Crystal record: In4PAsSb2 (I-4)

The starting structure is that of InP (F-43m), with 1/2 of the P replaced by Sb and 1/4 of the P replaced by As in one ordered arrangement.

Method
LDA: plane-wave DFT (VASP), gave the structure
PET-OMat-S: machine-learned potential, relaxed for itself
r2SCAN+rVV10: meta-GGA DFT (VASP), at the LDA geometry

Computing times, on virtual CPUs of a shared server
Method | k-points | One run
LDA (VASP) | 6×6×6 | 3.5 min on 1 CPU
r2SCAN+rVV10 (VASP) | 6×6×6 | 11 min on 2 CPUs
PET-OMat-S | n/a | under 1 s on 1 CPU
One run is the wall time to compute the 8-atom cell from scratch, at fixed geometry with those k-points, plus any analysis of its bands, orbitals and charges, which differs between methods.

The formation energy's elemental references include orthorhombic P.

Structure
The crystal is tetragonal, I-4 (No. 82), with a = 6.204 Å, c = 12.331 Å. Its sites are P 2c (0, 1/2, 1/4); As 2b (0, 0, 1/2); In 8g (0.222, 0.256, 0.3729); Sb 2d (1/2, 0, 1/4), 2a (0, 0, 0). In has 1 As at 2.62, 1 P at 2.55 and 2 Sb at 2.78 to 2.79 Å.

Properties
Property | LDA | PET-OMat-S | r2SCAN+rVV10
Band gap (eV) | 0.00 | n/a | 0.43
Formation energy (eV/atom) | −0.135 | −0.157 | n/a
Volume per atom (Å³) | 29.66 | 31.99 | n/a
Bulk modulus (GPa) | n/a | 43 | n/a

It has no band gap in LDA.

Stability
At 0 K, PET-OMat-S finds no imaginary vibration in a supercell of 64 atoms.